Relaxed structures: NbMoRuCo

Biaxial strain was applied to NbMoRuCo in the (001) plane. Positive strain is tensile. Indices refer to the conventional cell of the ordered crystal (Pmmm). On the tetragonal axes of the simpler crystal in which Co and Nb aren't told apart, (001) is of the type {001}. The atoms and the rest of the lattice relaxed, so that the only stress is the imposed one.

NbMoRuCo (Pmmm), -2.4% biaxial strain in the (001) plane, relaxed in PBE (GPAW):
{"group": "Pmmm", "cell": {"a": 3.628, "b": 3.827, "c": 4.092}, "sites": [["Co", "1f", 0.5, 0.5, 0], ["Mo", "1g", 0, 0.5, 0.5], ["Nb", "1a", 0, 0, 0], ["Ru", "1d", 0.5, 0, 0.5]]}

NbMoRuCo (Pmmm), -1.2% biaxial strain in the (001) plane, relaxed in PBE (GPAW):
{"group": "Pmmm", "cell": {"a": 3.673, "b": 3.874, "c": 4.025}, "sites": [["Co", "1f", 0.5, 0.5, 0], ["Mo", "1g", 0, 0.5, 0.5], ["Nb", "1a", 0, 0, 0], ["Ru", "1d", 0.5, 0, 0.5]]}

NbMoRuCo (Pmmm), +1.2% biaxial strain in the (001) plane, relaxed in PBE (GPAW):
{"group": "Pmmm", "cell": {"a": 3.762, "b": 3.89, "c": 3.969}, "sites": [["Co", "1d", 0.5, 0, 0.5], ["Mo", "1g", 0, 0.5, 0.5], ["Nb", "1a", 0, 0, 0], ["Ru", "1f", 0.5, 0.5, 0]]}

NbMoRuCo (Pmmm), +2.4% biaxial strain in the (001) plane, relaxed in PBE (GPAW):
{"group": "Pmmm", "cell": {"a": 3.806, "b": 3.815, "c": 4.016}, "sites": [["Co", "1d", 0.5, 0, 0.5], ["Mo", "1g", 0, 0.5, 0.5], ["Nb", "1a", 0, 0, 0], ["Ru", "1f", 0.5, 0.5, 0]]}

NbMoRuCo (Pmmm), +2.4% biaxial strain in the (001) plane, other dimensions held, relaxed in PBE (GPAW):
{"group": "Pmmm", "cell": {"a": 3.806, "b": 3.959, "c": 4.016}, "sites": [["Co", "1d", 0.5, 0, 0.5], ["Mo", "1g", 0, 0.5, 0.5], ["Nb", "1a", 0, 0, 0], ["Ru", "1f", 0.5, 0.5, 0]]}
